Crystal record: InGa4P5 (I-4m2)

InGa4P5 was modelled from InGa4As5 (I-4m2; itself made from GaAs by substitution) by replacing As by P.

PBEsol: plane-wave DFT (VASP), gave the structure
PET-OMAD-S+D3(BJ): machine-learned potential, relaxed for itself
r2SCAN: meta-GGA DFT (VASP), relaxed for itself

Computing times, on virtual CPUs of a shared server
Method | k-points | One run
PBEsol (VASP) | 7×7×7 | 2.7 min on 2 CPUs
r2SCAN (VASP) | 7×7×7 | 3.9 min on 6 CPUs
PET-OMAD-S+D3(BJ) | n/a | under 1 s on 1 CPU
One run is the wall time to compute the 10-atom cell from scratch, at fixed geometry with those k-points, plus any analysis of its bands, orbitals and charges, which differs between methods.

The formation energy's elemental references include orthorhombic P.

The crystal is tetragonal (I-4m2). Its primitive cell in extended XYZ format, in Å:
10
Lattice="0.5406 -2.7046 -2.7581 0.5406 -2.7046 2.7581 -13.5932 -2.7168 -2.7581" pbc="T T T"
Ga -4.941 -3.8 -2.758
Ga -7.571 -4.326 0
Ga -10.204 -4.852 -2.758
Ga -2.308 -3.274 0
P -9.157 -3.237 -1.379
P -11.236 -6.465 -1.379
P -0.736 -4.366 -1.379
P -3.896 -2.185 -1.379
P -5.986 -5.415 -1.379
In 0 0 0

Property | Method and value
Band gap (eV) | PBEsol gives 1.31, r2SCAN gives 1.74
Formation energy (eV/atom) | PBEsol gives −0.350, PET-OMAD-S+D3(BJ) gives −0.319, r2SCAN gives −0.473
Volume per atom (Å³) | PBEsol gives 21.09, PET-OMAD-S+D3(BJ) gives 20.52, r2SCAN gives 21.28
Bulk modulus (GPa) | PET-OMAD-S+D3(BJ) gives 81

In PBEsol the gap is direct; the valence edge is mainly P p; the conduction edge is mainly Ga s and P s. The tight-binding model GFN1-xTB disagrees on the volume per atom, giving 22.98 Å³.

At 0 K, PET-OMAD-S+D3(BJ) finds no imaginary vibration in a supercell of 40 atoms.